Relaxed structures from a DFT study of B on Ga's site in GaN (P63mc); neutral

They can include metastable forms, forms that only their symmetry keeps from distorting, and reference structures, such as a clean host or a free molecule. Many lattices were held, and may come from another functional.

A supercell with the defect (1 B, 35 Ga and 36 N atoms), relaxed in r2SCAN:
72
Lattice="9.567 0 0 4.7835 8.2853 0 0 0 10.3854" pbc="T T T"
B 9.567 1.841 0.008
Ga 3.136 1.854 -0.001
Ga 6.43 1.854 -0.001
Ga 4.783 4.603 0.002
Ga 7.987 4.551 -0.001
Ga 11.146 4.551 -0.001
Ga 6.34 7.404 -0.001
Ga 9.567 7.365 0.004
Ga 12.793 7.404 -0.001
N 9.567 1.841 1.674
N 3.19 1.845 1.95
N 6.376 1.844 1.95
N 11.165 4.602 1.95
N 6.376 7.362 1.95
N 12.758 7.361 1.95
N 4.783 4.603 1.961
N 7.968 4.602 1.95
N 9.567 7.365 1.961
Ga 1.566 0.937 2.516
Ga 8 0.936 2.516
Ga 9.567 3.65 2.517
Ga 4.783 0.922 2.594
Ga 3.188 3.682 2.6
Ga 6.378 3.682 2.6
Ga 4.783 6.445 2.6
Ga 7.971 6.443 2.594
Ga 11.163 6.443 2.594
N 1.581 0.928 4.495
N 7.985 0.928 4.495
N 9.567 3.667 4.495
N 4.783 0.925 4.558
N 3.185 3.681 4.56
N 6.381 3.681 4.56
N 4.783 6.448 4.56
N 7.969 6.442 4.558
N 11.165 6.442 4.558
Ga 3.173 1.833 5.19
Ga 6.393 1.833 5.19
Ga 9.567 1.841 5.167
Ga 4.783 4.603 5.192
Ga 7.987 4.594 5.19
Ga 11.146 4.594 5.19
Ga 6.377 7.383 5.189
Ga 9.567 7.365 5.192
Ga 12.757 7.383 5.189
N 9.567 1.841 7.107
N 4.783 4.603 7.146
N 9.567 7.365 7.149
N 3.169 1.829 7.164
N 6.397 1.829 7.164
N 7.993 4.592 7.164
N 11.141 4.592 7.164
N 6.378 7.388 7.164
N 12.755 7.388 7.164
Ga 1.55 0.946 7.842
Ga 4.783 0.92 7.791
Ga 8.017 0.946 7.842
Ga 9.567 3.631 7.842
Ga 3.186 3.681 7.783
Ga 6.38 3.681 7.783
Ga 4.783 6.447 7.783
Ga 7.973 6.445 7.791
Ga 11.161 6.445 7.791
N 3.192 3.684 9.737
N 6.374 3.684 9.737
N 4.783 6.44 9.737
N 4.783 0.929 9.753
N 1.374 1.048 9.833
N 8.193 1.048 9.833
N 9.567 3.427 9.833
N 7.965 6.44 9.753
N 11.168 6.44 9.753

A supercell with the defect (1 B, 95 Ga and 96 N atoms), relaxed in r2SCAN:
192
Lattice="12.756 0 0 6.378 11.047 0 0 0 15.5782" pbc="T T T"
Ga 6.379 1.841 -0.001
B 12.756 1.841 0.005
Ga 3.118 1.855 0.003
Ga 9.639 1.855 0.003
Ga 11.187 4.535 0.003
Ga 14.327 4.535 0.003
Ga 4.782 4.602 0.002
Ga 7.976 4.602 0.002
Ga 6.379 7.368 0.002
Ga 9.568 7.366 -0.001
Ga 12.757 7.357 0.004
Ga 15.945 7.365 -0.001
Ga 11.155 10.131 0.004
Ga 14.359 10.131 0.004
Ga 7.927 10.183 0.003
Ga 17.587 10.182 0.003
N 12.755 1.84 1.678
N 3.185 1.844 1.952
N 6.377 1.839 1.954
N 9.569 1.844 1.952
N 4.784 4.603 1.957
N 7.971 4.603 1.957
N 11.16 4.598 1.952
N 14.351 4.598 1.952
N 6.377 7.363 1.957
N 9.567 7.365 1.954
N 12.755 7.365 1.958
N 15.943 7.365 1.954
N 7.967 10.127 1.952
N 11.161 10.126 1.957
N 14.349 10.126 1.957
N 17.543 10.127 1.952
Ga 1.561 0.939 2.522
Ga 11.193 0.939 2.522
Ga 12.755 3.644 2.522
Ga 4.778 0.921 2.59
Ga 7.976 0.921 2.591
Ga 3.19 3.683 2.594
Ga 6.377 3.681 2.597
Ga 9.564 3.683 2.594
Ga 4.782 6.444 2.597
Ga 7.973 6.444 2.597
Ga 11.162 6.439 2.591
Ga 14.348 6.439 2.591
Ga 6.377 9.203 2.594
Ga 9.563 9.209 2.59
Ga 12.755 9.205 2.598
Ga 15.947 9.209 2.591
N 1.579 0.93 4.499
N 4.782 0.921 4.548
N 7.975 0.921 4.549
N 11.178 0.93 4.5
N 3.191 3.684 4.547
N 9.566 3.684 4.547
N 12.757 3.664 4.499
N 11.163 6.443 4.548
N 14.35 6.443 4.549
N 6.379 9.204 4.547
N 9.566 9.208 4.548
N 15.947 9.208 4.549
N 6.379 3.683 4.555
N 4.784 6.445 4.555
N 7.973 6.445 4.555
N 12.757 9.206 4.556
Ga 3.179 1.839 5.171
Ga 6.378 1.84 5.192
Ga 9.577 1.839 5.171
Ga 12.756 1.842 5.181
Ga 4.783 4.603 5.195
Ga 7.974 4.603 5.195
Ga 11.169 4.596 5.171
Ga 14.344 4.596 5.171
Ga 6.379 7.367 5.195
Ga 9.569 7.366 5.192
Ga 12.757 7.363 5.192
Ga 15.944 7.366 5.192
Ga 7.97 10.137 5.172
Ga 11.161 10.128 5.192
Ga 14.353 10.128 5.192
Ga 17.543 10.137 5.172
N 3.184 1.839 7.135
N 9.57 1.839 7.135
N 12.755 1.841 7.138
N 11.164 4.6 7.135
N 14.346 4.6 7.135
N 7.971 10.13 7.135
N 17.539 10.13 7.135
N 6.377 1.839 7.151
N 4.78 4.601 7.153
N 7.974 4.601 7.153
N 6.377 7.367 7.153
N 9.568 7.365 7.151
N 12.755 7.362 7.151
N 15.943 7.365 7.151
N 11.159 10.127 7.151
N 14.351 10.127 7.151
Ga 1.594 0.92 7.783
Ga 4.778 0.922 7.79
Ga 7.976 0.922 7.79
Ga 11.16 0.92 7.783
Ga 3.182 3.678 7.788
Ga 6.377 3.68 7.791
Ga 9.572 3.678 7.788
Ga 12.755 3.683 7.783
Ga 4.782 6.444 7.791
Ga 7.973 6.444 7.791
Ga 11.161 6.439 7.79
Ga 14.349 6.439 7.79
Ga 6.377 9.212 7.788
Ga 9.562 9.208 7.79
Ga 12.755 9.205 7.79
Ga 15.948 9.208 7.79
N 1.596 0.921 9.738
N 11.162 0.921 9.738
N 6.379 3.682 9.749
N 12.757 3.683 9.738
N 4.783 6.445 9.749
N 7.974 6.445 9.749
N 12.757 9.206 9.748
N 4.779 0.925 9.752
N 7.978 0.924 9.752
N 3.183 3.679 9.752
N 9.574 3.679 9.753
N 11.162 6.438 9.752
N 14.352 6.438 9.752
N 6.379 9.214 9.753
N 9.562 9.209 9.752
N 15.951 9.209 9.752
Ga 3.18 1.837 10.402
Ga 6.379 1.84 10.391
Ga 9.578 1.837 10.402
Ga 12.757 1.842 10.371
Ga 4.782 4.602 10.385
Ga 7.976 4.602 10.385
Ga 11.171 4.597 10.402
Ga 14.343 4.597 10.402
Ga 6.379 7.368 10.385
Ga 9.569 7.366 10.391
Ga 12.757 7.364 10.389
Ga 15.944 7.366 10.391
Ga 7.972 10.138 10.402
Ga 11.161 10.128 10.388
Ga 14.353 10.128 10.389
Ga 17.542 10.137 10.402
N 12.755 1.84 12.309
N 4.781 4.601 12.342
N 7.974 4.601 12.342
N 6.377 7.367 12.342
N 12.755 7.363 12.346
N 11.16 10.126 12.346
N 14.351 10.126 12.346
N 3.166 1.832 12.369
N 6.377 1.836 12.351
N 9.589 1.832 12.369
N 11.18 4.587 12.369
N 14.331 4.587 12.369
N 9.57 7.366 12.351
N 15.941 7.366 12.351
N 7.968 10.15 12.369
N 17.542 10.149 12.369
Ga 1.547 0.947 13.039
Ga 4.774 0.92 12.99
Ga 7.981 0.92 12.99
Ga 11.208 0.947 13.039
Ga 12.756 3.627 13.039
Ga 3.188 3.681 12.987
Ga 6.378 3.681 12.983
Ga 9.568 3.681 12.987
Ga 4.783 6.444 12.983
Ga 7.972 6.444 12.983
Ga 11.166 6.436 12.99
Ga 14.345 6.435 12.99
Ga 6.378 9.206 12.987
Ga 9.562 9.213 12.99
Ga 12.756 9.205 12.984
Ga 15.949 9.213 12.99
N 4.745 0.929 14.947
N 8.012 0.929 14.947
N 3.191 3.684 14.937
N 6.379 3.683 14.939
N 9.567 3.684 14.937
N 4.784 6.445 14.939
N 7.974 6.445 14.939
N 11.175 6.407 14.948
N 14.339 6.407 14.948
N 6.379 9.205 14.938
N 9.541 9.236 14.948
N 12.757 9.206 14.942
N 15.972 9.236 14.947
N 1.365 1.056 15.029
N 11.391 1.054 15.029
N 12.758 3.416 15.029

A supercell with the defect (1 B, 35 Ga and 36 N atoms), relaxed in HSE06 with r2SCAN's correction to the forces for the k-mesh:
72
Lattice="9.5511 0 0 4.7755 8.2715 0 0 0 10.3603" pbc="T T T"
B 9.553 1.84 0.01
Ga 3.133 1.854 0.002
Ga 6.423 1.854 0.002
Ga 7.976 4.544 0.002
Ga 11.131 4.544 0.002
Ga 4.778 4.597 0.004
Ga 6.331 7.393 0.002
Ga 9.553 7.355 0.007
Ga 12.776 7.393 0.002
N 9.548 1.836 1.674
N 3.182 1.839 1.949
N 6.363 1.839 1.949
N 7.953 4.592 1.949
N 11.144 4.592 1.949
N 6.362 7.347 1.949
N 12.735 7.347 1.949
N 4.773 4.593 1.961
N 9.548 7.35 1.96
Ga 1.562 0.933 2.512
Ga 7.984 0.933 2.511
Ga 9.548 3.643 2.512
Ga 4.773 0.919 2.59
Ga 3.18 3.674 2.597
Ga 6.365 3.674 2.597
Ga 4.773 6.432 2.597
Ga 7.955 6.43 2.59
Ga 11.142 6.43 2.59
N 1.582 0.929 4.488
N 7.975 0.929 4.488
N 9.554 3.663 4.488
N 4.778 0.925 4.55
N 3.183 3.677 4.553
N 6.373 3.677 4.553
N 4.778 6.439 4.553
N 7.959 6.434 4.55
N 11.149 6.434 4.55
Ga 3.171 1.832 5.179
Ga 6.385 1.832 5.179
Ga 9.554 1.84 5.156
Ga 4.778 4.597 5.182
Ga 7.976 4.588 5.179
Ga 11.131 4.588 5.179
Ga 6.369 7.372 5.179
Ga 9.554 7.355 5.182
Ga 12.738 7.372 5.179
N 9.549 1.836 7.093
N 4.773 4.593 7.133
N 9.549 7.35 7.136
N 3.162 1.824 7.151
N 6.384 1.824 7.151
N 7.977 4.582 7.151
N 11.12 4.582 7.151
N 6.365 7.373 7.151
N 12.732 7.373 7.151
Ga 1.544 0.943 7.824
Ga 4.773 0.916 7.775
Ga 8.002 0.943 7.824
Ga 9.549 3.622 7.824
Ga 3.179 3.673 7.767
Ga 6.367 3.673 7.767
Ga 4.773 6.434 7.767
Ga 7.958 6.432 7.775
Ga 11.14 6.432 7.774
N 4.778 0.929 9.733
N 3.19 3.68 9.718
N 6.366 3.68 9.718
N 4.778 6.431 9.718
N 7.955 6.432 9.733
N 11.153 6.432 9.733
N 1.374 1.048 9.813
N 8.184 1.049 9.813
N 9.553 3.423 9.813

A supercell with the defect (1 B, 35 Ga and 36 N atoms), relaxed in PBEsol with r2SCAN's correction to the forces for the k-mesh:
72
Lattice="9.5416 0 0 4.7708 8.2633 0 0 0 10.3637" pbc="T T T"
B 9.544 1.839 0.009
Ga 3.129 1.852 0.002
Ga 6.417 1.851 0.002
Ga 7.97 4.541 0.002
Ga 11.119 4.54 0.003
Ga 4.774 4.593 0.005
Ga 9.544 7.348 0.008
Ga 6.326 7.388 0.002
Ga 12.762 7.387 0.002
N 9.539 1.834 1.669
N 3.179 1.837 1.949
N 6.357 1.836 1.949
N 7.945 4.588 1.949
N 11.132 4.588 1.949
N 6.356 7.34 1.949
N 12.721 7.339 1.949
N 4.768 4.588 1.96
N 9.539 7.342 1.96
Ga 1.558 0.933 2.514
Ga 7.978 0.933 2.514
Ga 9.539 3.636 2.515
Ga 4.768 0.918 2.592
Ga 3.177 3.67 2.598
Ga 6.359 3.67 2.598
Ga 4.768 6.426 2.598
Ga 7.947 6.424 2.592
Ga 11.131 6.424 2.592
N 1.58 0.928 4.488
N 7.968 0.928 4.488
N 9.545 3.659 4.488
N 4.774 0.925 4.551
N 3.18 3.673 4.553
N 6.368 3.673 4.553
N 4.774 6.433 4.553
N 7.951 6.427 4.551
N 11.138 6.427 4.551
Ga 3.167 1.831 5.182
Ga 6.38 1.831 5.182
Ga 9.544 1.839 5.16
Ga 4.774 4.593 5.184
Ga 7.969 4.584 5.182
Ga 11.12 4.584 5.182
Ga 9.544 7.348 5.185
Ga 6.363 7.365 5.182
Ga 12.726 7.366 5.182
N 9.539 1.833 7.095
N 4.768 4.588 7.134
N 9.539 7.342 7.137
N 3.158 1.821 7.152
N 6.378 1.821 7.152
N 7.969 4.577 7.152
N 11.108 4.577 7.152
N 6.359 7.366 7.152
N 12.718 7.366 7.152
Ga 1.543 0.941 7.83
Ga 4.768 0.915 7.778
Ga 7.993 0.941 7.83
Ga 9.539 3.619 7.83
Ga 3.175 3.669 7.77
Ga 6.361 3.669 7.77
Ga 4.768 6.427 7.77
Ga 7.949 6.425 7.778
Ga 11.129 6.425 7.778
N 4.774 0.929 9.735
N 3.187 3.677 9.719
N 6.361 3.677 9.719
N 4.774 6.425 9.719
N 7.948 6.425 9.735
N 11.142 6.425 9.735
N 1.369 1.051 9.816
N 8.179 1.05 9.817
N 9.545 3.415 9.817
